Relaxed structures: Ta3Nb2VAs3P3

The amount of Ge in Ta3Nb2VAs3P3 was varied, by putting it in place of one As atom (next to 2 Nb and 4 Ta) in cells of 36 and 24 atoms. In each cell the atoms and the lattice relaxed.

Ta3Nb2VAs3P3 (C2), relaxed in PBEsol (VASP):
{"group": "C2", "cell": {"a": 4.739, "b": 11.374, "c": 7.482, "beta": 108.34}, "sites": [["As", "2b", 0, 0.3317, 0.5], ["As", "4c", 0.1748, 0.8367, 0.8356], ["Nb", "4c", 0.1658, 0.0047, 0.3354], ["P", "2a", 0, 0.0794, 0], ["P", "4c", 0.159, 0.5811, 0.3262], ["Ta", "2b", 0, 0.7451, 0.5], ["Ta", "4c", 0.171, 0.2442, 0.835], ["V", "2a", 0, 0.5059, 0]]}

Ge substituting for As (next to 2 Nb and 4 Ta) in Ta3Nb2VAs3P3 (C2), 11.1% Ge, relaxed in r2SCAN (VASP):
36
Lattice="5.0539 -5.0423 -5.7541 5.0539 -5.0423 5.7541 -5.0595 -5.0479 -5.7541" pbc="T T T"
Ta 0.013 -8.407 -8.708
As 1.645 -10.1 -7.637
As 1.714 -6.714 -7.637
Nb 3.36 -13.438 -5.705
Nb 3.358 -10.103 -5.697
Nb -0.005 -6.709 -5.702
V 3.369 -6.725 -5.687
P 5.096 -11.786 -4.825
P -1.637 -8.429 -4.811
P 1.675 -8.407 -4.831
P 5.007 -8.389 -4.825
P 1.725 -5.064 -4.8
P -1.73 -5.027 -4.8
P 5.054 -5.042 -4.835
Ta 5.035 -6.725 -2.954
Ta 1.659 -10.092 -2.947
Ta 5.051 -10.087 -2.944
Ta -1.694 -6.731 -2.934
Ta 1.704 -6.726 -2.948
Ta -1.71 -3.364 -2.948
Ta 1.688 -3.359 -2.934
As 3.368 -11.768 -1.936
As 0.029 -8.388 -1.881
As 3.335 -8.419 -1.883
As 6.735 -8.407 -1.936
Ge -0.003 -5.045 -1.922
As 3.403 -5.033 -1.882
As -0.035 -1.702 -1.881
Nb 1.688 -1.694 0.049
V 1.679 -8.408 0.067
Nb 5.054 -8.424 0.052
Nb 1.691 -5.029 0.057
V 5.054 -5.042 0.065
P 3.374 -6.726 0.924
P 6.685 -6.704 0.943
Ta 3.389 -5.041 2.807

Ge substituting for As (next to 2 Nb and 4 Ta) in Ta3Nb2VAs3P3 (C2), 11.1% Ge, relaxed in PBEsol (VASP):
36
Lattice="5.0339 -5.0196 -5.6782 5.0339 -5.0196 5.6782 -5.0397 -5.0254 -5.6782" pbc="T T T"
Ta 0.016 -8.368 -8.587
As 1.639 -10.058 -7.533
As 1.708 -6.68 -7.533
Nb 3.345 -13.375 -5.625
Nb 3.346 -10.062 -5.618
Nb -0.007 -6.675 -5.623
V 3.356 -6.694 -5.609
P 5.08 -11.733 -4.771
P -1.627 -8.392 -4.757
P 1.669 -8.369 -4.777
P 4.982 -8.351 -4.771
P 5.034 -5.02 -4.78
P -1.729 -5.003 -4.746
P 1.723 -5.042 -4.746
Ta 1.648 -10.047 -2.904
Ta 5.031 -10.042 -2.902
Ta -1.688 -6.702 -2.895
Ta 1.701 -6.697 -2.906
Ta 5.012 -6.697 -2.909
Ta -1.707 -3.348 -2.906
Ta 1.682 -3.343 -2.895
As 3.353 -11.715 -1.913
As 3.32 -8.385 -1.855
As 6.709 -8.369 -1.913
As 0.03 -8.347 -1.853
Ge -0.003 -5.023 -1.902
As 3.39 -5.007 -1.854
As -0.036 -1.698 -1.853
V 1.672 -8.371 0.069
Nb 5.035 -8.39 0.056
Nb 1.683 -5.003 0.061
V 5.034 -5.02 0.066
Nb 1.683 -1.69 0.053
P 3.359 -6.696 0.902
P 6.655 -6.672 0.922
Ta 3.38 -5.017 2.774

Ge substituting for As (next to 2 Nb and 4 Ta) in Ta3Nb2VAs3P3 (C2), 16.7% Ge, relaxed in r2SCAN (VASP):
24
Lattice="1.6891 1.6873 -5.7461 6.7371 -3.3646 -0.0028 -5.0567 -5.0594 -5.7422" pbc="T T T"
P -3.366 -3.37 -10.568
Ta -0.001 -5.051 -8.681
Ta 3.392 -5.052 -8.689
Ta -0.024 -1.686 -8.691
As 1.685 -3.368 -7.679
As 1.714 -6.726 -7.625
As -1.716 -3.392 -7.624
As 5.091 -3.344 -7.624
Nb 0.002 -6.724 -5.688
V -3.366 -3.373 -5.678
Nb 0.001 -3.387 -5.696
Nb 3.37 -3.35 -5.696
V 6.737 -3.365 -5.682
Nb 3.369 -0.014 -5.691
P 1.737 -5.074 -4.804
P -1.732 -5.04 -4.815
P -1.683 -1.688 -4.827
P 1.638 -1.666 -4.795
P 5.1 -1.695 -4.808
Ta 1.679 -3.372 -2.931
Ta 5.072 -3.366 -2.949
Ta 1.664 0.005 -2.945
As -0.035 -1.698 -1.877
Ge 3.37 -1.681 -1.924

Ge substituting for As (next to 2 Nb and 4 Ta) in Ta3Nb2VAs3P3 (C2), 16.7% Ge, relaxed in PBEsol (VASP):
24
Lattice="1.6821 1.6795 -5.6798 6.705 -3.3471 -0.0033 -5.0325 -5.0337 -5.6744" pbc="T T T"
P -3.349 -3.353 -10.452
Ta 0.001 -5.024 -8.578
Ta 3.379 -5.023 -8.583
Ta -0.027 -1.678 -8.586
As 1.677 -3.349 -7.592
As 1.706 -6.687 -7.532
As -1.708 -3.378 -7.531
As 5.07 -3.321 -7.532
Nb 0.003 -6.686 -5.616
V -3.35 -3.357 -5.609
Nb 0.005 -3.373 -5.625
Nb 3.352 -3.33 -5.627
V 0.002 0 -5.61
Nb 3.354 -0.017 -5.62
P -1.728 -5.014 -4.768
P 1.734 -5.05 -4.756
P -1.674 -1.679 -4.779
P 5.081 -1.686 -4.762
P 1.628 -1.656 -4.748
Ta 1.669 -3.355 -2.895
Ta 5.053 -3.348 -2.912
Ta 1.649 0.004 -2.907
As -0.036 -1.692 -1.852
Ge 3.354 -1.671 -1.905
